Relaxed structures: HfFe2

The amount of Mn in HfFe2 was varied, by putting it in place of one Fe atom in cells of 24 and 6 atoms. In each cell the atoms and the lattice relaxed.

HfFe2 (Fd-3m), spin-polarized, relaxed in PW91 (GPAW):
{"group": "Fd-3m", "origin": 2, "cell": {"a": 6.997}, "sites": [["Fe", "16d", 0, 0, 0.5], ["Hf", "8a", 0.125, 0.125, 0.125]]}

Mn substituting for Fe in HfFe2 (Fd-3m), 6.25% Mn, spin-polarized, relaxed in PBE (VASP):
{"group": "R-3m", "cell": {"a": 9.859, "c": 12.11}, "sites": [["Fe", "9d", 0, 0.5, 0.5], ["Fe", "18f", 0, 0.2499, 0], ["Fe", "18h", 0.0833, 0.1667, 0.6671], ["Hf", "6c", 0, 0, 0.1246], ["Hf", "18h", 0.0001, 0.5001, 0.875], ["Mn", "3b", 0, 0, 0.5]]}

Mn substituting for Fe in HfFe2 (Fd-3m), 25% Mn, spin-polarized, relaxed in PBE (VASP):
{"group": "R-3m", "cell": {"a": 4.918, "c": 12.204}, "sites": [["Fe", "9e", 0, 0.5, 0], ["Hf", "6c", 0, 0, 0.1245], ["Mn", "3b", 0, 0, 0.5]]}

Mn substituting for Fe in HfFe2 (Fd-3m), 25% Mn, spin-polarized, relaxed in PW91 (GPAW):
{"group": "R-3m", "cell": {"a": 4.93, "c": 12.214}, "sites": [["Fe", "9e", 0, 0.5, 0], ["Hf", "6c", 0, 0, 0.1246], ["Mn", "3b", 0, 0, 0.5]]}

Mn substituting for Fe in HfFe2 (Fd-3m), 25% Mn, spin-polarized, relaxed in SCAN (VASP):
{"group": "R-3m", "cell": {"a": 4.89, "c": 12.256}, "sites": [["Fe", "9e", 0, 0.5, 0], ["Hf", "6c", 0, 0, 0.1243], ["Mn", "3b", 0, 0, 0.5]]}
